Crystal record: Al5P3As2 (C2)

This crystal was built from Ga5P3As2 (C2; itself made from GaP by substitution) by replacing Ga by Al.

How was it computed?
r2SCAN: meta-GGA DFT (VASP), gave the structure
HSE06@PBE: hybrid DFT (GPAW), at the r2SCAN geometry
PBEsol: plane-wave DFT (VASP), relaxed for itself
PET-MAD-S 1.6: machine-learned potential, relaxed for itself

Computing times, on virtual CPUs of a shared Intel Xeon server
Method | k-points | One run
r2SCAN (VASP) | 6×6×5 | not given
PBEsol (VASP) | 6×6×5 | not given
r2SCAN+D3(BJ) (GPAW) | 6×6×5 | 4.7 min on 6 CPUs
HSE06@PBE (GPAW) | 3×3×3 | 98 s on 2 CPUs
PET-MAD-S 1.6 | n/a | under 1 s on 1 CPU
One run is the wall time to compute the 10-atom cell from scratch, at fixed geometry with those k-points, plus any analysis of its bands, orbitals and charges, which differs between methods.

The formation energy's elemental references include orthorhombic P.

Where are the atoms?
The crystal is monoclinic (C2). Its primitive cell in POSCAR format:
Al5P3As2
1.0
4.3875 4.3887 2.7763
4.3875 4.3887 -2.7763
-8.7795 -0.0007 0
P Al As
3 5 2
Direct
0.9514 0.4514 0.3034
0.5486 0.0486 0.6966
0.75 0.25 0.5
0.9857 0.0143 0
0.6111 0.5972 0.4064
0.1982 0.198 0.7916
0.802 0.8018 0.2084
0.4028 0.3889 0.5936
0.3484 0.8483 0.8983
0.1517 0.6516 0.1017

What does the calculation predict?
Property | r2SCAN | HSE06@PBE | PBEsol | PET-MAD-S 1.6
Band gap (eV) | 1.83 | 2.18 | 1.37 | n/a
Formation energy (eV/atom) | −0.699 | n/a | −0.516 | −0.684
Volume per atom (Å³) | 21.39 | n/a | 21.40 | 21.44
Bulk modulus (GPa) | n/a | n/a | n/a | 74
Harmonic-mean hole mass (m_e) | 0.33 | n/a | 0.30 | n/a

In r2SCAN the gap is indirect; the valence edge is mainly P p and As p.

What is known of its stability?
At 0 K, PET-MAD-S 1.6 finds no imaginary vibration in a supercell of 80 atoms.